Relaxed structures from a DFT study of Hf on Si's site in SiO2 (P3221)

They can include metastable forms and reference structures, such as a clean host or a free molecule. Learned potentials proposed many of the starting structures, and made any amorphous part.

A periodic cell (HfO48Si23), relaxed in r2SCAN:
72
Lattice="-4.9196 -8.521 0 -9.8392 0 0 0 0 -10.8317" pbc="T T T"
Si -13.429 -6.23 -10.824
Si -6.106 -1.977 -10.81
O -11.929 -5.954 -10.289
O -9.518 -1.953 -10.338
O -6.98 -5.976 -10.198
O -4.648 -1.723 -10.168
O -9.442 -6.681 -9.692
O -7.089 -2.548 -9.651
O -2.176 -2.526 -9.711
O -4.524 -6.708 -9.581
Si -10.941 -6.529 -9.139
Si -8.614 -2.479 -9.112
Si -6.012 -6.454 -8.986
Si -3.613 -2.236 -9.038
O -11.465 -7.969 -8.671
O -9.117 -3.9 -8.529
O -6.53 -7.847 -8.359
O -4.136 -3.597 -8.354
O -8.778 -1.446 -7.896
O -3.487 -1.109 -7.895
O -10.975 -5.545 -7.842
O -5.994 -5.326 -7.823
Si -10.018 -4.376 -7.263
Si -5.1 -4.143 -7.179
Hf -7.699 -0.004 -7.221
Si -2.54 0.001 -7.221
O -13.691 -7.071 -6.554
O -10.912 -3.191 -6.623
O -6.054 -2.971 -6.603
O -8.408 -7.41 -6.55
O -9.059 -4.924 -6.085
O -1.611 -0.672 -6.082
O -4.205 -4.622 -5.911
O -6.55 -0.551 -5.765
Si -10.931 -2.066 -5.457
Si -8.534 -6.286 -5.403
Si -3.695 -6.042 -5.332
Si -6.022 -1.991 -5.301
O -9.442 -1.813 -4.862
O -12.01 -5.975 -4.791
O -7.098 -5.998 -4.731
O -4.523 -1.841 -4.748
O -9.569 -6.8 -4.274
O -7.01 -2.571 -4.154
O -2.06 -2.546 -4.246
O -4.6 -6.577 -4.11
Si -11.026 -6.546 -3.632
Si -8.509 -2.292 -3.619
Si -3.517 -2.314 -3.583
Si -6.099 -6.454 -3.546
O -11.584 -7.906 -2.975
O -6.55 -7.884 -2.96
O -9.099 -3.66 -3.015
O -4.074 -3.675 -2.916
O -8.517 -1.15 -2.47
O -10.917 -5.463 -2.442
O -6.089 -5.338 -2.38
O -3.472 -1.161 -2.449
Si -10.004 -4.29 -1.837
Si -5.081 -4.232 -1.775
Si -7.594 -0.001 -1.805
Si -2.561 0 -1.805
O -8.393 -7.359 -1.163
O -11.013 -3.183 -1.234
O -5.995 -3.057 -1.171
O -13.437 -7.371 -1.141
O -8.999 -4.846 -0.693
O -4.18 -4.861 -0.594
O -6.667 -0.616 -0.633
O -1.634 -0.638 -0.646
Si -11.02 -2.07 -0.065
Si -8.438 -6.207 -0.027

A periodic cell (HfO48Si23, charge +2), relaxed in r2SCAN:
72
Lattice="-4.9196 -8.521 0 -9.8392 0 0 0 0 -10.8317" pbc="T T T"
Si -6.021 -1.956 -10.829
Si -10.807 -1.98 -10.668
O -11.879 -5.7 -10.295
O -4.528 -1.774 -10.26
O -7.024 -6.343 -10.171
O -9.552 -6.878 -9.696
O -9.445 -1.563 -9.69
O -4.405 -6.712 -9.613
O -6.938 -2.478 -9.565
O -2.056 -2.484 -9.603
Si -11.006 -6.474 -9.15
Si -5.944 -6.445 -9.046
Si -3.523 -2.118 -9.045
Si -8.356 -2.534 -8.891
O -11.887 -7.79 -8.805
O -9.002 -3.91 -8.46
O -6.058 -7.85 -8.173
O -4.051 -3.362 -8.178
Hf -13.582 -8.177 -8.051
O -3.387 -0.802 -8.115
O -5.863 -5.244 -8.024
O -10.897 -5.548 -7.824
O -8.276 -1.632 -7.362
Si -7.348 -8.416 -7.22
Si -9.979 -4.377 -7.209
Si -5.015 -4.159 -7.176
O -10.831 -3.115 -6.688
O -7.08 -0.959 -6.746
O -8.212 -7.203 -6.647
O -6.187 -3.261 -6.559
O -13.588 -7.176 -6.482
O -1.648 -0.678 -6.075
O -9.039 -4.843 -5.993
O -4.154 -4.737 -5.954
Si -6.343 -2.039 -5.558
Si -8.452 -6.212 -5.375
Si -1.322 -2.131 -5.442
Si -3.627 -6.097 -5.267
O -4.944 -1.584 -4.883
O -7.027 -5.97 -4.678
O -11.957 -5.944 -4.734
O -2.583 -2.689 -4.633
O -9.932 -1.877 -4.46
O -7.376 -2.293 -4.405
O -9.508 -6.798 -4.3
O -4.56 -6.616 -4.064
Si -3.882 -2.256 -3.792
Si -10.933 -6.486 -3.594
Si -6.07 -6.524 -3.498
Si -8.696 -2.216 -3.506
O -4.503 -3.589 -3.117
O -6.549 -7.968 -2.977
O -11.491 -7.872 -2.972
O -8.88 -3.669 -2.854
O -3.451 -1.274 -2.582
O -10.813 -5.372 -2.41
O -8.512 -1.073 -2.38
O -6.117 -5.483 -2.261
Si -2.525 -0.17 -1.85
Si -12.422 -8.476 -1.801
Si -5.217 -4.23 -1.813
Si -9.78 -4.341 -1.705
O -8.449 -7.65 -1.136
O -13.295 -7.283 -1.137
O -6.125 -3.102 -1.117
O -10.473 -3.159 -0.85
O -8.831 -5.088 -0.654
O -4.174 -4.768 -0.671
O -1.52 -0.726 -0.676
O -6.593 -0.59 -0.617
Si -13.313 -6.082 -0.083
Si -8.489 -6.507 -0.017

A periodic cell (HfO48Si23, charge -2), relaxed in r2SCAN:
72
Lattice="-4.9196 -8.521 0 -9.8392 0 0 0 0 -10.8317" pbc="T T T"
Si -8.665 -6.241 -10.72
Si -6.074 -1.781 -10.488
O -9.508 -1.922 -10.388
O -4.402 -1.895 -10.338
O -12.081 -5.846 -10.244
O -7.173 -6.069 -10.114
O -7.184 -2.894 -9.885
O -4.66 -6.782 -9.688
O -9.699 -6.624 -9.564
O -2.059 -2.553 -9.608
Si -8.574 -2.502 -9.182
Si -11.249 -6.504 -8.95
Si -6.093 -6.516 -9.001
Si -3.556 -2.283 -9.035
O -6.147 -0.938 -8.977
O -9.157 -3.866 -8.526
O -6.548 -7.904 -8.323
O -4.14 -3.622 -8.344
O -8.665 -1.396 -8.021
O -6.004 -5.384 -7.852
O -11.169 -5.291 -7.813
O -3.437 -1.186 -7.843
Hf -7.238 -0.122 -7.598
Si -10.068 -4.28 -7.265
Si -5.074 -4.242 -7.188
Si -2.555 -0.026 -7.176
O -13.461 -7.381 -6.596
O -8.433 -7.411 -6.55
O -10.841 -3.04 -6.578
O -6.035 -3.138 -6.507
O -9.125 -4.928 -6.106
O -4.144 -4.847 -6.02
O -1.646 -0.595 -5.964
O -6.298 -0.574 -5.926
Si -3.655 -6.292 -5.453
Si -8.556 -6.267 -5.42
Si -10.875 -1.971 -5.383
Si -5.95 -2.009 -5.337
O -12.032 -6.052 -4.777
O -4.444 -1.973 -4.766
O -9.406 -1.733 -4.771
O -7.125 -5.968 -4.745
O -9.554 -6.785 -4.263
O -4.659 -6.662 -4.213
O -1.975 -2.511 -4.174
O -6.971 -2.448 -4.149
Si -11.02 -6.54 -3.631
Si -8.449 -2.213 -3.553
Si -6.081 -6.311 -3.549
Si -3.446 -2.267 -3.545
O -11.506 -7.893 -2.915
O -9.027 -3.589 -2.931
O -6.578 -7.609 -2.729
O -3.928 -3.56 -2.737
O -3.44 -0.981 -2.575
O -10.91 -5.383 -2.512
O -6.038 -5.051 -2.55
O -8.477 -1.076 -2.413
Si -10.012 -4.245 -1.824
Si -12.463 -8.461 -1.732
Si -7.542 -8.419 -1.722
Si -5.125 -3.989 -1.709
O -13.428 -7.258 -1.217
O -11.041 -3.142 -1.24
O -5.958 -2.764 -1.153
O -8.584 -7.419 -1.009
O -9.107 -4.884 -0.652
O -1.711 -0.637 -0.61
O -4.383 -4.823 -0.536
O -6.68 -0.485 -0.514
Si -3.696 -6.172 -0.015
Si -11.022 -2.054 -0.037

A periodic cell (HfO48Si23, charge -1, atomic moments summing to 0.6 μB), relaxed in r2SCAN:
72
Lattice="-4.9196 -8.521 0 -9.8392 0 0 0 0 -10.8317" pbc="T T T"
Si -13.43 -6.257 -10.803
Si -8.508 -6.211 -10.824
Si -6.079 -1.935 -10.773
O -9.494 -2.069 -10.443
O -11.944 -6.092 -10.217
O -7.045 -5.938 -10.181
O -4.593 -1.714 -10.185
O -9.477 -6.67 -9.656
O -2.154 -2.553 -9.702
O -4.606 -6.705 -9.625
O -7.066 -2.521 -9.634
Si -8.605 -2.402 -9.131
Si -10.989 -6.704 -9.018
Si -6.065 -6.44 -8.991
Si -3.594 -2.243 -9.032
O -11.156 -8.282 -8.7
O -9.047 -3.806 -8.459
O -6.567 -7.838 -8.366
O -4.149 -3.6 -8.367
O -8.844 -1.218 -8.095
O -3.459 -1.135 -7.876
O -10.866 -5.585 -7.808
O -6.016 -5.321 -7.822
Hf -12.574 -8.414 -7.298
Si -9.963 -4.381 -7.252
Si -5.093 -4.16 -7.177
Si -2.533 -0.005 -7.209
O -10.898 -3.215 -6.618
O -6.022 -2.978 -6.582
O -8.373 -7.404 -6.519
O -13.893 -7.321 -6.313
O -9.004 -4.902 -6.05
O -1.623 -0.694 -6.068
O -4.176 -4.714 -5.963
O -6.481 -0.468 -5.811
Si -10.933 -2.087 -5.46
Si -8.501 -6.278 -5.38
Si -3.736 -6.135 -5.31
Si -6.012 -1.914 -5.342
O -12.014 -6.05 -4.854
O -9.453 -1.843 -4.859
O -4.508 -1.821 -4.762
O -7.073 -5.999 -4.68
O -9.548 -6.8 -4.265
O -2.066 -2.569 -4.248
O -6.995 -2.505 -4.181
O -4.562 -6.437 -3.95
Si -11.031 -6.559 -3.675
Si -8.493 -2.276 -3.63
Si -3.521 -2.304 -3.591
Si -6.086 -6.406 -3.466
O -11.563 -7.901 -2.964
O -9.059 -3.643 -2.988
O -6.519 -7.848 -2.893
O -4.101 -3.644 -2.907
O -10.944 -5.428 -2.527
O -8.516 -1.127 -2.489
O -3.448 -1.139 -2.467
O -6.134 -5.289 -2.302
Si -10.029 -4.287 -1.867
Si -12.509 -8.513 -1.806
Si -7.475 -8.513 -1.774
Si -5.067 -4.211 -1.736
O -11.074 -3.194 -1.285
O -13.452 -7.381 -1.143
O -8.405 -7.373 -1.127
O -5.961 -3.032 -1.122
O -9.077 -4.877 -0.705
O -4.116 -4.863 -0.603
O -1.64 -0.661 -0.624
O -6.659 -0.605 -0.639
Si -11.023 -2.111 -0.085

A periodic cell (HfO108Si53), relaxed in r2SCAN:
162
Lattice="7.3794 -4.2605 -10.8317 0 8.521 -10.8317 7.3794 4.2605 10.8317" pbc="T T T"
O 8.419 5.689 -17.345
O 5.765 3.603 -16.916
Si 6.281 2.209 -16.293
O 7.765 2.439 -15.677
O 7.691 6.225 -14.899
Si 11.101 6.298 -14.47
Si 8.711 1.959 -14.443
Si 6.185 6.346 -14.345
O 8.108 0.611 -13.801
O 5.709 4.928 -13.752
O 10.568 4.921 -13.827
O 8.736 3.119 -13.315
O 11.168 7.407 -13.294
O 6.174 7.466 -13.183
Si 9.657 4.275 -12.663
Si 7.169 0 -12.638
Si 4.762 4.265 -12.623
O 6.237 1.147 -11.995
O 3.79 5.376 -11.98
O 8.72 5.403 -11.993
O 8.108 -0.611 -11.474
O 5.691 3.654 -11.453
O 10.607 3.652 -11.51
O 8.144 7.92 -11.469
O 13.089 7.855 -11.523
O 3.186 7.862 -11.446
Si 6.204 2.263 -10.825
Si 3.721 6.485 -10.804
Si 8.663 6.529 -10.835
O 7.679 2.479 -10.216
O 5.177 6.74 -10.16
O 10.124 6.77 -10.194
O 10.141 1.757 -9.71
O 7.657 6.021 -9.676
O 12.595 5.994 -9.719
O 7.765 -2.44 -9.598
O 5.211 1.78 -9.646
O 2.732 5.951 -9.636
Si 1.198 6.038 -9.131
Si 11.154 6.269 -9.054
Si 6.281 -2.208 -8.983
Si 3.753 2.015 -9
Si 8.691 2.004 -9.05
Si 6.207 6.256 -9.014
O 3.263 9.144 -8.629
O 8.172 0.64 -8.365
O 5.695 4.879 -8.351
O 10.642 4.89 -8.398
O 8.181 9.139 -8.391
O 13.145 9.18 -8.358
O 8.758 3.139 -7.903
O 1.037 7.096 -7.933
O 6.302 7.384 -7.861
O 11.268 7.399 -7.904
O 6.31 -1.086 -7.817
O 3.814 3.13 -7.831
Si 7.198 0.106 -7.189
Si 4.737 4.287 -7.192
Si 9.699 4.268 -7.247
Hf 2.11 8.524 -7.224
Si 7.246 8.521 -7.221
Si 12.202 8.522 -7.221
O 11.195 1.132 -6.611
O 6.228 1.276 -6.647
O 13.69 5.349 -6.628
O 3.787 5.441 -6.577
O 8.773 5.42 -6.609
O 6.302 9.658 -6.58
O 11.267 9.645 -6.538
O 0.79 3.62 -6.077
O 10.622 3.636 -6.082
O 3.262 -0.629 -6.045
O 5.643 3.713 -5.98
O 8.179 7.902 -6.05
O 8.077 -0.36 -5.906
O 3.261 7.898 -5.815
Si 3.774 -2.007 -5.389
Si 11.133 2.247 -5.443
Si 1.311 2.257 -5.392
Si 6.191 2.312 -5.401
Si 8.735 6.52 -5.428
Si 8.578 -1.777 -5.313
Si 3.801 6.473 -5.323
O 10.111 -1.689 -4.805
O 7.657 2.53 -4.765
O 12.591 2.483 -4.797
O 5.307 6.647 -4.788
O 10.211 6.748 -4.815
O 5.215 -1.731 -4.723
O 2.761 2.504 -4.732
O 10.121 1.753 -4.282
O 12.668 5.997 -4.27
O 5.177 10.303 -4.282
O 5.215 1.744 -4.243
O 2.822 5.913 -4.155
O 7.779 5.978 -4.241
O 10.124 10.274 -4.248
Si 3.767 1.985 -3.574
Si 8.673 2.005 -3.619
Si 13.583 1.998 -3.618
Si 6.305 6.166 -3.621
Si 11.201 6.243 -3.636
Si 8.662 10.514 -3.607
O 8.142 0.624 -2.97
O 13.07 0.607 -2.991
O 5.763 4.786 -2.995
O 10.662 4.873 -2.977
O 8.144 9.124 -2.972
O 3.229 0.608 -2.933
O 6.332 7.278 -2.454
O 11.256 7.369 -2.477
O 3.865 3.092 -2.399
O 8.788 3.115 -2.447
O 13.615 3.114 -2.448
O 8.719 11.64 -2.45
Si 2.278 -0.013 -1.781
Si 7.206 0.049 -1.782
Si 12.141 -0.003 -1.819
Si 4.803 4.261 -1.805
Si 9.726 4.261 -1.805
Si 7.204 8.474 -1.829
O 6.171 9.577 -1.261
O 6.332 1.245 -1.157
O 3.865 5.429 -1.212
O 8.79 5.409 -1.163
O 1.357 1.143 -1.13
O 11.255 1.154 -1.133
O 10.659 3.648 -0.631
O 5.764 3.736 -0.616
O 8.138 7.899 -0.638
Si 6.184 10.697 -0.098
Si 1.332 2.302 -0.001
Si 11.2 2.278 0.027
Si 6.306 2.356 0.009
Si 3.767 6.536 -0.037
Si 8.672 6.518 0.01
O 2.822 2.609 0.544
O 7.691 10.814 0.454
O 7.781 2.542 0.63
O 5.216 6.778 0.631
O 12.668 2.524 0.658
O 10.121 6.771 0.672
O 10.213 1.773 1.207
O 5.308 1.876 1.176
O 7.657 5.991 1.155
Si 3.801 2.049 1.711
Si 8.736 2 1.818
Si 6.191 6.21 1.789
O 8.079 8.881 2.296
O 5.644 4.808 2.369
O 10.621 4.886 2.47
O 3.787 3.082 2.966
O 8.771 3.103 2.998
O 6.226 7.247 3.034
Si 4.737 4.234 3.581
Si 9.699 4.254 3.635
Si 7.197 8.415 3.577
O 8.758 5.383 4.292
O 5.694 3.642 4.74
Si 6.207 2.265 5.403
O 7.657 2.5 6.065
O 7.679 6.042 6.606

A periodic cell (HfO108Si53, charge -2), relaxed in r2SCAN:
162
Lattice="7.3794 -4.2605 -10.8317 0 8.521 -10.8317 7.3794 4.2605 10.8317" pbc="T T T"
O 8.711 5.429 -17.534
O 5.756 3.634 -16.923
Si 6.297 2.268 -16.261
O 7.783 2.474 -15.668
O 7.742 6.029 -15.103
Si 8.752 2 -14.465
Si 11.132 6.265 -14.512
Si 6.298 6.286 -14.441
O 8.187 0.627 -13.826
O 10.621 4.906 -13.812
O 5.816 4.953 -13.692
O 11.177 7.424 -13.375
O 6.347 7.509 -13.387
O 8.765 3.121 -13.3
Si 7.232 0.054 -12.653
Si 9.694 4.271 -12.659
Si 4.752 4.46 -12.554
O 6.308 1.222 -12.04
O 8.753 5.394 -11.994
O 3.868 5.625 -11.965
O 8.139 -0.568 -11.479
O 10.639 3.647 -11.502
O 13.024 7.846 -11.531
O 5.633 3.689 -11.415
O 3.191 7.937 -11.422
O 8.109 7.861 -11.405
Si 6.201 2.312 -10.845
Si 8.691 6.486 -10.804
Si 3.754 6.657 -10.508
O 5.433 6.532 -10.344
O 7.661 2.536 -10.187
O 10.177 6.764 -10.228
O 2.608 5.579 -9.892
O 7.706 -2.496 -9.733
O 5.218 1.726 -9.695
O 10.121 1.77 -9.714
O 12.599 5.969 -9.716
O 7.813 5.934 -9.569
Si 1.221 5.993 -9.202
Si 6.265 -2.263 -9.06
Si 11.162 6.248 -9.055
Si 3.778 1.986 -9.019
Si 8.675 2.012 -9.045
Si 6.291 6.19 -9.042
O 3.672 7.537 -9.029
O 8.148 0.638 -8.398
O 10.632 4.873 -8.402
O 13.098 9.142 -8.424
O 5.756 4.836 -8.333
O 8.241 9.098 -8.332
O 1.154 7.105 -8.047
O 6.315 -1.146 -7.895
O 8.776 3.116 -7.863
O 6.376 7.319 -7.876
O 11.26 7.364 -7.892
O 3.885 3.064 -7.824
Hf 2.611 8.376 -7.64
Si 7.241 -0.007 -7.225
Si 4.806 4.228 -7.188
Si 9.706 4.266 -7.227
Si 7.262 8.469 -7.204
Si 12.194 8.512 -7.246
O 6.277 1.123 -6.586
O 11.272 1.192 -6.568
O 8.793 5.418 -6.572
O 13.67 5.364 -6.553
O 6.318 9.619 -6.584
O 11.235 9.635 -6.59
O 3.843 5.325 -6.516
O 3.292 -0.642 -6.057
O 0.799 3.62 -6.096
O 8.162 -0.585 -6.041
O 5.751 3.615 -6.022
O 10.636 3.668 -6.048
O 3.517 7.896 -5.965
O 8.166 7.878 -5.992
Si 8.693 -2.043 -5.523
Si 3.796 -2.035 -5.413
Si 6.25 2.219 -5.4
Si 1.337 2.264 -5.41
Si 11.186 2.295 -5.408
Si 3.889 6.473 -5.368
Si 8.764 6.511 -5.383
O 10.164 -1.782 -4.869
O 5.256 -1.827 -4.784
O 7.72 2.42 -4.77
O 2.792 2.502 -4.759
O 12.641 2.556 -4.767
O 5.389 6.542 -4.777
O 10.239 6.781 -4.793
O 5.239 10.274 -4.26
O 10.14 10.259 -4.271
O 5.249 1.734 -4.23
O 10.2 1.789 -4.228
O 7.848 5.942 -4.174
O 2.864 6.015 -4.189
O 12.696 6.113 -4.206
Si 3.788 1.977 -3.59
Si 8.743 2.043 -3.579
Si 13.628 2.036 -3.6
Si 6.36 6.124 -3.575
Si 11.236 6.395 -3.569
Si 8.69 10.524 -3.612
O 3.265 0.595 -2.966
O 13.087 0.655 -2.972
O 8.146 9.146 -2.967
O 5.838 4.759 -2.902
O 10.724 5.032 -2.867
O 8.265 0.735 -2.783
O 8.808 3.272 -2.536
O 6.351 7.284 -2.457
O 11.236 7.573 -2.479
O 8.741 11.671 -2.485
O 3.867 3.106 -2.435
O 13.67 3.163 -2.447
Si 12.12 0.005 -1.851
Si 2.321 -0.009 -1.782
Si 4.816 4.223 -1.765
Si 9.731 4.359 -1.793
Si 7.199 8.499 -1.831
Si 7.236 0.041 -1.74
O 6.132 9.581 -1.283
O 1.372 1.2 -1.243
O 11.205 1.152 -1.178
O 3.895 5.421 -1.194
O 6.262 1.137 -1.073
O 8.757 5.45 -1.118
O 5.702 3.634 -0.561
O 10.619 3.653 -0.639
O 8.11 7.927 -0.624
Si 1.341 2.301 -0.055
Si 6.167 10.698 -0.109
Si 11.15 2.268 -0.008
Si 3.776 6.526 -0.02
Si 8.668 6.574 0.045
Si 6.169 2.241 0.115
O 7.661 10.826 0.419
O 12.616 2.496 0.62
O 2.795 2.591 0.552
O 7.665 2.458 0.706
O 5.214 6.772 0.668
O 10.133 6.767 0.681
O 10.153 1.763 1.159
O 7.671 6.062 1.21
O 5.171 1.809 1.28
Si 8.702 1.97 1.836
Si 6.198 6.243 1.839
Si 3.615 1.967 1.877
O 7.97 8.898 2.285
O 5.722 4.828 2.424
O 10.629 4.856 2.444
O 3.712 3.261 2.918
O 8.784 3.088 3.002
O 6.177 7.277 3.086
Si 9.72 4.239 3.628
Si 4.746 4.259 3.586
Si 7.166 8.451 3.601
O 8.787 5.376 4.287
O 5.686 3.599 4.732
Si 6.231 2.236 5.392
O 7.69 2.485 6.035
O 7.706 6.049 6.593

A periodic cell (HfO108Si53, charge -1, atomic moments summing to 0.6 μB), relaxed in r2SCAN:
162
Lattice="7.3794 -4.2605 -10.8317 0 8.521 -10.8317 7.3794 4.2605 10.8317" pbc="T T T"
O 8.251 5.436 -17.108
O 5.713 3.599 -16.899
Si 6.267 2.221 -16.28
O 7.742 2.424 -15.659
O 7.703 6.351 -14.753
Si 8.725 1.977 -14.451
Si 11.095 6.282 -14.493
Si 6.167 6.389 -14.303
O 8.175 0.614 -13.781
O 10.598 4.914 -13.802
O 5.706 4.955 -13.731
O 8.734 3.131 -13.315
O 11.146 7.425 -13.342
O 6.078 7.52 -13.149
Si 9.662 4.275 -12.657
Si 7.237 -0.011 -12.623
Si 4.757 4.27 -12.619
O 6.287 1.123 -11.978
O 3.778 5.367 -11.971
O 8.722 5.4 -11.989
O 8.175 -0.635 -11.465
O 5.692 3.632 -11.467
O 10.595 3.645 -11.494
O 13.053 7.825 -11.549
O 3.211 7.863 -11.487
O 8.112 7.907 -11.474
Si 6.212 2.252 -10.824
Si 3.731 6.5 -10.807
Si 8.656 6.527 -10.836
O 7.676 2.485 -10.196
O 5.211 6.701 -10.202
O 10.123 6.772 -10.202
O 10.137 1.732 -9.719
O 5.2 1.777 -9.658
O 2.729 5.967 -9.658
O 7.671 6.007 -9.666
O 12.595 5.999 -9.717
O 7.702 -2.492 -9.648
Si 1.194 6.138 -9.174
Si 11.148 6.265 -9.057
Si 6.247 -2.236 -9.006
Si 3.744 2.022 -9.008
Si 8.693 1.983 -9.046
Si 6.21 6.247 -9.021
O 3.63 8.814 -8.684
O 8.168 0.62 -8.37
O 5.691 4.872 -8.357
O 10.645 4.877 -8.408
O 8.164 9.147 -8.401
O 13.08 9.166 -8.383
O 0.988 7.324 -8.134
O 8.771 3.117 -7.898
O 6.316 7.364 -7.864
O 11.237 7.384 -7.895
O 6.294 -1.111 -7.846
O 3.799 3.142 -7.846
Si 9.708 4.252 -7.251
Hf 2.181 8.643 -7.323
Si 7.21 0.048 -7.198
Si 4.717 4.303 -7.197
Si 7.235 8.518 -7.23
Si 12.175 8.514 -7.22
O 11.211 1.107 -6.594
O 6.248 1.225 -6.639
O 8.783 5.409 -6.619
O 13.673 5.369 -6.62
O 3.783 5.465 -6.587
O 6.303 9.653 -6.579
O 11.246 9.647 -6.541
O 0.787 3.634 -6.091
O 10.623 3.617 -6.082
O 8.182 7.896 -6.064
O 3.268 -0.627 -6.039
O 8.091 -0.471 -5.95
O 5.631 3.685 -6.012
O 3.328 7.998 -5.851
Si 3.778 -2.01 -5.386
Si 11.126 2.225 -5.435
Si 1.31 2.273 -5.405
Si 6.183 2.29 -5.422
Si 8.732 6.513 -5.442
Si 3.803 6.56 -5.374
Si 8.54 -1.885 -5.283
O 10.096 -1.754 -4.831
O 7.646 2.524 -4.782
O 12.571 2.488 -4.767
O 5.321 6.655 -4.825
O 10.203 6.746 -4.819
O 5.223 -1.739 -4.724
O 2.755 2.531 -4.737
O 5.203 1.737 -4.26
O 10.098 1.737 -4.282
O 7.776 5.961 -4.26
O 12.656 5.989 -4.261
O 5.188 10.315 -4.278
O 2.832 5.988 -4.192
O 10.135 10.262 -4.24
Si 6.294 6.154 -3.654
Si 3.76 1.992 -3.586
Si 8.648 2.001 -3.623
Si 13.592 2.006 -3.613
Si 11.191 6.248 -3.637
Si 8.668 10.499 -3.608
O 3.209 0.611 -2.968
O 8.088 0.647 -2.951
O 13.08 0.618 -2.979
O 5.746 4.775 -3.031
O 10.65 4.881 -2.974
O 8.133 9.118 -2.965
O 8.767 3.13 -2.47
O 6.332 7.252 -2.474
O 11.249 7.381 -2.487
O 8.721 11.631 -2.463
O 3.868 3.083 -2.397
O 13.666 3.122 -2.446
Si 2.279 -0.018 -1.8
Si 12.122 -0.008 -1.841
Si 7.155 0.07 -1.756
Si 4.806 4.262 -1.818
Si 9.704 4.265 -1.815
Si 7.178 8.459 -1.838
O 6.104 9.534 -1.284
O 1.339 1.122 -1.156
O 3.864 5.437 -1.235
O 8.774 5.415 -1.173
O 11.236 1.146 -1.147
O 6.312 1.271 -1.11
O 10.63 3.641 -0.645
O 5.775 3.768 -0.628
O 8.108 7.893 -0.639
Si 6.161 10.669 -0.13
Si 1.341 2.245 0.015
Si 11.172 2.271 0.012
Si 3.762 6.523 -0.04
Si 8.66 6.52 0.003
Si 6.27 2.391 0.055
O 7.69 10.744 0.344
O 2.821 2.445 0.603
O 12.632 2.528 0.646
O 7.77 2.581 0.637
O 5.208 6.772 0.629
O 10.114 6.769 0.658
O 10.186 1.765 1.191
O 5.303 1.956 1.232
O 7.657 5.996 1.157
Si 3.768 1.874 1.83
Si 8.716 2.011 1.814
Si 6.191 6.225 1.793
O 8.103 9 2.334
O 5.658 4.837 2.399
O 10.62 4.891 2.466
O 3.842 3.024 3.014
O 8.781 3.099 3.008
O 6.249 7.303 2.999
Si 4.755 4.206 3.588
Si 9.706 4.254 3.638
Si 7.208 8.469 3.569
O 8.771 5.392 4.287
O 5.742 3.66 4.755
Si 6.218 2.263 5.401
O 7.677 2.476 6.054
O 7.675 6.043 6.582

A periodic cell (HfO48Si23, charge -2), relaxed in r2SCAN:
72
Lattice="-4.9196 -8.521 0 -9.8392 0 0 0 0 -10.8317" pbc="T T T"
Si -8.517 -6.384 -10.813
O -9.429 -1.827 -10.286
O -7.054 -6.101 -10.189
O -11.923 -5.997 -10.235
O -4.527 -1.831 -10.24
O -7.023 -2.752 -9.945
O -9.499 -6.919 -9.667
O -4.578 -6.716 -9.661
O -2.072 -2.503 -9.658
Si -8.355 -2.237 -9.065
Si -10.974 -6.623 -9.043
Si -6.027 -6.47 -8.991
Si -3.533 -2.232 -9.036
O -11.593 -7.976 -8.525
O -9.005 -3.655 -8.464
O -6.504 -7.822 -8.263
O -4.062 -3.578 -8.323
O -3.509 -1.032 -7.969
O -10.822 -5.468 -7.919
O -5.986 -5.271 -7.908
Si -9.976 -4.228 -7.306
Si -7.552 -8.447 -7.185
Si -5.09 -4.125 -7.203
Hf -8.008 -0.273 -7.228
O -13.572 -6.955 -6.811
O -8.533 -7.264 -6.678
O -6.061 -2.958 -6.658
O -9.605 -1.187 -6.696
O -11.005 -3.193 -6.648
O -9.049 -4.793 -6.073
O -4.283 -4.636 -5.896
O -1.961 -0.556 -5.886
O -6.741 -0.616 -5.775
Si -10.773 -1.869 -5.641
Si -8.591 -6.204 -5.463
Si -3.699 -6.093 -5.482
Si -6.116 -2.012 -5.322
O -12.072 -5.984 -4.803
O -7.139 -6.042 -4.773
O -4.639 -1.833 -4.724
O -2.076 -2.544 -4.488
O -9.637 -1.838 -4.424
O -9.61 -6.739 -4.324
O -4.642 -6.741 -4.324
O -7.083 -2.706 -4.22
Si -11.067 -6.522 -3.669
Si -6.08 -6.511 -3.651
Si -3.446 -2.339 -3.748
Si -8.5 -2.397 -3.496
O -3.915 -3.743 -3.053
O -11.559 -7.906 -2.998
O -6.529 -7.878 -2.941
O -8.937 -3.808 -2.838
O -10.966 -5.445 -2.466
O -5.952 -5.361 -2.522
O -3.397 -1.233 -2.537
O -8.306 -1.298 -2.315
Si -4.93 -4.266 -1.921
Si -9.997 -4.364 -1.767
Si -7.457 -0.052 -1.772
Si -2.538 -0.074 -1.839
O -5.792 -3.032 -1.369
O -8.419 -7.479 -1.172
O -10.923 -3.193 -1.164
O -13.344 -7.459 -1.11
O -4.094 -4.929 -0.703
O -1.607 -0.676 -0.667
O -9.126 -5.029 -0.589
O -6.434 -0.599 -0.649
Si -5.97 -2.051 -0.095
Si -13.39 -6.278 -0.002
Si -10.903 -2.052 -0.011
